Trigonal MgTi3Co4 from first principles

The starting structure is a calculated one from the Alexandria database (agm005917587).

Method
We optimised the atoms and lattice with plane-wave r2SCAN in our DFT code, keeping the symmetry. We then ran rVV10+SOC (VASP) on the result. For comparison we relaxed it with PBEsol (our DFT code) and the machine-learned potential SevenNet-0.

Computing times, on virtual CPUs of a shared AMD EPYC server
Method | k-points | One run
r2SCAN (our DFT code) | 10×10×10 | 2.5 min on 1 CPU
r2SCAN (VASP) | 10×10×10 | not given
PBEsol (our DFT code) | 10×10×10 | 95 s on 1 CPU
rVV10+SOC (VASP) | 10×10×10 | not given
v2-sregTM (VASP) | 10×10×10 | not given
r2SCAN (our DFT code, second run) | 10×10×10 | 1.7 min on 1 CPU
SevenNet-0 | n/a | under 1 s on 1 CPU
PBEsol+DMFT (w2dynamics) | 10×10×10 | not given
One run is the wall time to compute the 8-atom cell from scratch, at fixed geometry with those k-points, plus any analysis of its bands, orbitals and charges, which differs between methods. DMFT's k-points and times are for primitive cells, which can have fewer atoms, and one run covers its bands and all the iterations of its loop.

r2SCAN tends to overstate a metal's moments. The density of states is a broadened average over interpolated bands, and can be 20% or more from the value at the Fermi level itself. The spins were started parallel, and another order may lie lower.

Properties
Property | Method and value
Formation energy (eV/atom) | PBEsol gives −0.341, SevenNet-0 gives −0.362
Spin moment per atom (μB) | PBEsol gives 0.22, rVV10+SOC gives 0.26
Volume per atom (Å³) | PBEsol gives 12.72, SevenNet-0 gives 13.40
Bulk modulus (GPa) | SevenNet-0 gives 120
Density of states at E_F (states/eV per atom) | PBEsol gives 0.66, rVV10+SOC gives 0.52
Highest phonon at Γ (cm⁻¹) | PBEsol gives 347, SevenNet-0 gives 280

LDA in the program VASP disagrees on the density of states at E_F, giving 0.97 states/eV per atom. The force field EAM disagrees on the volume per atom, giving 14.91 Å³. The hybrid HISS in our DFT code has no result, as its electronic state failed the program's own checks. The hybrid HSE06 in our DFT code has no result, as its electronic state failed the program's own checks. Dynamical mean-field theory (PBEsol+DMFT in w2dynamics; U = 7.3 eV and J = 0.88 eV on Co d; U = 3.7 eV and J = 0.57 eV on Ti d) describes the paramagnet at 600 K. Such results depend on U and J. The paramagnet is a Fermi liquid. It has a mass enhancement of 1.6 and no large unscreened d moment.

Stability
At 0 K, PBEsol finds no imaginary vibration at the zone centre.

Structure
The crystal is trigonal (R-3m). Its primitive cell in extended XYZ format, in Å:
8
Lattice="2.1057 3.6471 0 -2.1057 3.6471 0 0 -2.4314 6.8854" pbc="T T T"
Mg 0 0 0
Ti 0 2.431 3.443
Ti 0 0 5.225
Ti 0 4.863 1.66
Co 0 0 2.662
Co 0 4.863 4.223
Co 0 2.431 0.955
Co 0 2.431 5.931